Relaxed structures: In2GaSb3

One point defect at a time was put into In2GaSb3: In vacancy (site 1 of 2); In vacancy (site 2 of 2). The perfect cell has 24 atoms. Its lattice was held, and the atoms relaxed.

A neutral In vacancy (site 1 of 2) in In2GaSb3 (P3m1), 24-atom cell, relaxed in r2SCAN (VASP):
{"group": "P3m1", "cell": {"a": 9.079, "c": 11.144}, "sites": [["Ga", "1c", "2/3", "1/3", 0.663], ["Ga", "3d", 0.1698, 0.3396, 0.6733], ["In", "1a", 0, 0, 0.3413], ["In", "3d", 0.0028, 0.5014, 0.3259], ["In", "3d", 0.344, 0.172, 0.0019], ["Sb", "1a", 0, 0, 0.0846], ["Sb", "1b", "1/3", "2/3", 0.7601], ["Sb", "1c", "2/3", "1/3", 0.4203], ["Sb", "3d", 0.0415, 0.5208, 0.0717], ["Sb", "3d", 0.169, 0.3381, 0.4309], ["Sb", "3d", 0.3336, 0.1668, 0.7421]]}

A neutral In vacancy (site 1 of 2) in In2GaSb3 (P3m1), 24-atom cell, relaxed in LDA (CP2K):
{"group": "P3m1", "cell": {"a": 8.954, "c": 10.983}, "sites": [["Ga", "1b", "1/3", "2/3", 0.663], ["Ga", "3d", 0.3241, 0.162, 0.675], ["In", "1c", "2/3", "1/3", 0.3414], ["In", "3d", 0.0138, 0.5069, 0.0028], ["In", "3d", 0.1651, 0.3301, 0.3229], ["Sb", "1a", 0, 0, 0.7707], ["Sb", "1b", "1/3", "2/3", 0.4185], ["Sb", "1c", "2/3", "1/3", 0.0843], ["Sb", "3d", 0.0001, 0.5001, 0.7425], ["Sb", "3d", 0.1406, 0.2811, 0.0679], ["Sb", "3d", 0.3272, 0.1636, 0.4316]]}

A neutral In vacancy (site 2 of 2) in In2GaSb3 (P3m1), 24-atom cell, relaxed in r2SCAN (VASP):
{"group": "P3m1", "cell": {"a": 9.079, "c": 11.144}, "sites": [["Ga", "1c", "2/3", "1/3", 0.6688], ["Ga", "3d", 0.165, 0.3301, 0.6564], ["In", "1b", "1/3", "2/3", 0.9895], ["In", "3d", 0.0104, 0.5052, 0.3439], ["In", "3d", 0.3182, 0.1591, 0.9988], ["Sb", "1a", 0, 0, 0.1189], ["Sb", "1b", "1/3", "2/3", 0.7308], ["Sb", "1c", "2/3", "1/3", 0.4274], ["Sb", "3d", 0.147, 0.2939, 0.417], ["Sb", "3d", 0.3302, 0.1651, 0.7405], ["Sb", "3d", 0.5007, 0.0014, 0.0855]]}

A neutral In vacancy (site 2 of 2) in In2GaSb3 (P3m1), 24-atom cell, relaxed in PBEsol (VASP):
{"group": "P3m1", "cell": {"a": 9.034, "c": 11.081}, "sites": [["Ga", "1c", "2/3", "1/3", 0.6705], ["Ga", "3d", 0.1644, 0.3289, 0.6534], ["In", "1b", "1/3", "2/3", 0.9868], ["In", "3d", 0.0145, 0.5073, 0.3456], ["In", "3d", 0.3139, 0.1569, 0.0005], ["Sb", "1a", 0, 0, 0.1319], ["Sb", "1b", "1/3", "2/3", 0.7266], ["Sb", "1c", "2/3", "1/3", 0.4279], ["Sb", "3d", 0.1403, 0.2807, 0.4124], ["Sb", "3d", 0.3285, 0.1643, 0.7413], ["Sb", "3d", 0.5006, 0.0012, 0.0863]]}

A neutral In vacancy (site 2 of 2) in In2GaSb3 (P3m1), 24-atom cell, relaxed in LDA (CP2K):
{"group": "P3m1", "cell": {"a": 8.954, "c": 10.983}, "sites": [["Ga", "1c", "2/3", "1/3", 0.6696], ["Ga", "3d", 0.1648, 0.3295, 0.6544], ["In", "1b", "1/3", "2/3", 0.9878], ["In", "3d", 0.014, 0.507, 0.3451], ["In", "3d", 0.3147, 0.1574, 0.9999], ["Sb", "1a", 0, 0, 0.1291], ["Sb", "1b", "1/3", "2/3", 0.728], ["Sb", "1c", "2/3", "1/3", 0.4271], ["Sb", "3d", 0.142, 0.2839, 0.4137], ["Sb", "3d", 0.3292, 0.1646, 0.7411], ["Sb", "3d", 0.5007, 0.0015, 0.086]]}
